Relaxed structures: Cd2STe

The S and Te atoms of Cd2STe were arranged in different patterns on the sites that they share. All patterns used one cell of 16 atoms with 8 of these sites, and the atoms and the lattice relaxed.

Cd2STe (P3m1), P3m1 order with 25% unlike pairs, relaxed in r2SCAN (VASP):
{"group": "P3m1", "cell": {"a": 4.402, "c": 14.356}, "sites": [["Cd", "1a", 0, 0, 0.7499], ["Cd", "1b", "1/3", "2/3", 0.2506], ["Cd", "1c", "2/3", "1/3", 0.5254], ["Cd", "1c", "2/3", "1/3", 0.9745], ["S", "1a", 0, 0, 0.9276], ["S", "1c", "2/3", "1/3", 0.7027], ["Te", "1b", "1/3", "2/3", 0.4471], ["Te", "1c", "2/3", "1/3", 0.1723]]}

Cd2STe (P3m1), P3m1 order with 25% unlike pairs, relaxed in PBEsol (Quantum ESPRESSO):
{"group": "P3m1", "cell": {"a": 4.36, "c": 14.271}, "sites": [["Cd", "1a", 0, 0, 0.7498], ["Cd", "1b", "1/3", "2/3", 0.2512], ["Cd", "1c", "2/3", "1/3", 0.5264], ["Cd", "1c", "2/3", "1/3", 0.9738], ["S", "1a", 0, 0, 0.9275], ["S", "1c", "2/3", "1/3", 0.7028], ["Te", "1b", "1/3", "2/3", 0.4468], ["Te", "1c", "2/3", "1/3", 0.1718]]}

Cd2STe (P3m1), P3m1 order with 25% unlike pairs, relaxed in PBE+D3(BJ) (SIESTA):
{"group": "P3m1", "cell": {"a": 4.35, "c": 14.268}, "sites": [["Cd", "1a", 0, 0, 0.7495], ["Cd", "1b", "1/3", "2/3", 0.251], ["Cd", "1c", "2/3", "1/3", 0.5274], ["Cd", "1c", "2/3", "1/3", 0.9732], ["S", "1a", 0, 0, 0.9272], ["S", "1c", "2/3", "1/3", 0.7038], ["Te", "1b", "1/3", "2/3", 0.447], ["Te", "1c", "2/3", "1/3", 0.1708]]}

Cd2STe (P63mc), P3m1 order with 50% unlike pairs, relaxed in r2SCAN (VASP):
{"group": "P6_3mc", "cell": {"a": 4.393, "c": 14.423}, "sites": [["Cd", "2a", 0, 0, 0.0132], ["Cd", "2b", "1/3", "2/3", 0.7379], ["S", "2a", 0, 0, 0.1893], ["Te", "2b", "1/3", "2/3", 0.9345]]}

Cd2STe (P63mc), P3m1 order with 50% unlike pairs, relaxed in PBEsol (Quantum ESPRESSO):
{"group": "P6_3mc", "cell": {"a": 4.352, "c": 14.336}, "sites": [["Cd", "2a", 0, 0, 0.486], ["Cd", "2b", "1/3", "2/3", 0.7626], ["S", "2a", 0, 0, 0.3105], ["Te", "2b", "1/3", "2/3", 0.5659]]}

Cd2STe (P63mc), P3m1 order with 50% unlike pairs, relaxed in PBE+D3(BJ) (SIESTA):
{"group": "P6_3mc", "cell": {"a": 4.341, "c": 14.315}, "sites": [["Cd", "2a", 0, 0, 0.0146], ["Cd", "2b", "1/3", "2/3", 0.7367], ["S", "2a", 0, 0, 0.1901], ["Te", "2b", "1/3", "2/3", 0.9336]]}

Cd2STe (P3m1), P3m1 order with 38% unlike pairs, relaxed in r2SCAN (VASP):
{"group": "P3m1", "cell": {"a": 4.397, "c": 28.781}, "sites": [["Cd", "1a", 0, 0, 0.1278], ["Cd", "1a", 0, 0, 0.6279], ["Cd", "1b", "1/3", "2/3", 0.2403], ["Cd", "1b", "1/3", "2/3", 0.4907], ["Cd", "1b", "1/3", "2/3", 0.7657], ["Cd", "1b", "1/3", "2/3", 0.99], ["Cd", "1c", "2/3", "1/3", 0.3782], ["Cd", "1c", "2/3", "1/3", 0.8779], ["S", "1b", "1/3", "2/3", 0.152], ["S", "1b", "1/3", "2/3", 0.4024], ["S", "1b", "1/3", "2/3", 0.9017], ["S", "1c", "2/3", "1/3", 0.7893], ["Te", "1a", 0, 0, 0.0292], ["Te", "1a", 0, 0, 0.53], ["Te", "1b", "1/3", "2/3", 0.6672], ["Te", "1c", "2/3", "1/3", 0.2796]]}

Cd2STe (P3m1), P3m1 order with 38% unlike pairs, relaxed in PBEsol (Quantum ESPRESSO):
{"group": "P3m1", "cell": {"a": 4.356, "c": 28.606}, "sites": [["Cd", "1a", 0, 0, 0.128], ["Cd", "1a", 0, 0, 0.6277], ["Cd", "1b", "1/3", "2/3", 0.2399], ["Cd", "1b", "1/3", "2/3", 0.49], ["Cd", "1b", "1/3", "2/3", 0.7664], ["Cd", "1b", "1/3", "2/3", 0.9897], ["Cd", "1c", "2/3", "1/3", 0.3781], ["Cd", "1c", "2/3", "1/3", 0.8782], ["S", "1b", "1/3", "2/3", 0.1519], ["S", "1b", "1/3", "2/3", 0.4023], ["S", "1b", "1/3", "2/3", 0.9015], ["S", "1c", "2/3", "1/3", 0.7894], ["Te", "1a", 0, 0, 0.0294], ["Te", "1a", 0, 0, 0.5301], ["Te", "1b", "1/3", "2/3", 0.6675], ["Te", "1c", "2/3", "1/3", 0.2797]]}

Cd2STe (P3m1), P3m1 order with 38% unlike pairs, relaxed in PBE+D3(BJ) (SIESTA):
{"group": "P3m1", "cell": {"a": 4.345, "c": 28.591}, "sites": [["Cd", "1a", 0, 0, 0.1284], ["Cd", "1a", 0, 0, 0.6277], ["Cd", "1b", "1/3", "2/3", 0.2394], ["Cd", "1b", "1/3", "2/3", 0.4895], ["Cd", "1b", "1/3", "2/3", 0.7667], ["Cd", "1b", "1/3", "2/3", 0.9893], ["Cd", "1c", "2/3", "1/3", 0.3785], ["Cd", "1c", "2/3", "1/3", 0.8784], ["S", "1b", "1/3", "2/3", 0.1515], ["S", "1b", "1/3", "2/3", 0.4017], ["S", "1b", "1/3", "2/3", 0.9013], ["S", "1c", "2/3", "1/3", 0.7897], ["Te", "1a", 0, 0, 0.0297], ["Te", "1a", 0, 0, 0.5301], ["Te", "1b", "1/3", "2/3", 0.6681], ["Te", "1c", "2/3", "1/3", 0.2799]]}

Cd2STe (P3m1), P3m1 order with 12% unlike pairs, relaxed in r2SCAN (VASP):
{"group": "P3m1", "cell": {"a": 4.402, "c": 28.699}, "sites": [["Cd", "1a", 0, 0, 0.1377], ["Cd", "1a", 0, 0, 0.6122], ["Cd", "1b", "1/3", "2/3", 0.0254], ["Cd", "1b", "1/3", "2/3", 0.2505], ["Cd", "1b", "1/3", "2/3", 0.4747], ["Cd", "1b", "1/3", "2/3", 0.7497], ["Cd", "1c", "2/3", "1/3", 0.3624], ["Cd", "1c", "2/3", "1/3", 0.8872], ["S", "1a", 0, 0, 0.0488], ["S", "1b", "1/3", "2/3", 0.1613], ["S", "1b", "1/3", "2/3", 0.386], ["S", "1c", "2/3", "1/3", 0.2735], ["Te", "1a", 0, 0, 0.5139], ["Te", "1b", "1/3", "2/3", 0.6515], ["Te", "1b", "1/3", "2/3", 0.9264], ["Te", "1c", "2/3", "1/3", 0.7889]]}

Cd2STe (P3m1), P3m1 order with 12% unlike pairs, relaxed in PBEsol (Quantum ESPRESSO):
{"group": "P3m1", "cell": {"a": 4.36, "c": 28.537}, "sites": [["Cd", "1a", 0, 0, 0.1379], ["Cd", "1a", 0, 0, 0.6117], ["Cd", "1b", "1/3", "2/3", 0.0262], ["Cd", "1b", "1/3", "2/3", 0.2503], ["Cd", "1b", "1/3", "2/3", 0.4741], ["Cd", "1b", "1/3", "2/3", 0.7493], ["Cd", "1c", "2/3", "1/3", 0.3622], ["Cd", "1c", "2/3", "1/3", 0.8872], ["S", "1a", 0, 0, 0.0489], ["S", "1b", "1/3", "2/3", 0.1612], ["S", "1b", "1/3", "2/3", 0.3859], ["S", "1c", "2/3", "1/3", 0.2734], ["Te", "1a", 0, 0, 0.514], ["Te", "1b", "1/3", "2/3", 0.6517], ["Te", "1b", "1/3", "2/3", 0.9269], ["Te", "1c", "2/3", "1/3", 0.7892]]}

Cd2STe (P3m1), P3m1 order with 12% unlike pairs, relaxed in PBE+D3(BJ) (SIESTA):
{"group": "P3m1", "cell": {"a": 4.348, "c": 28.544}, "sites": [["Cd", "1a", 0, 0, 0.1385], ["Cd", "1a", 0, 0, 0.6112], ["Cd", "1b", "1/3", "2/3", 0.0269], ["Cd", "1b", "1/3", "2/3", 0.2503], ["Cd", "1b", "1/3", "2/3", 0.4729], ["Cd", "1b", "1/3", "2/3", 0.7493], ["Cd", "1c", "2/3", "1/3", 0.3619], ["Cd", "1c", "2/3", "1/3", 0.8877], ["S", "1a", 0, 0, 0.0496], ["S", "1b", "1/3", "2/3", 0.1612], ["S", "1b", "1/3", "2/3", 0.3848], ["S", "1c", "2/3", "1/3", 0.273], ["Te", "1a", 0, 0, 0.5134], ["Te", "1b", "1/3", "2/3", 0.6516], ["Te", "1b", "1/3", "2/3", 0.9279], ["Te", "1c", "2/3", "1/3", 0.7897]]}
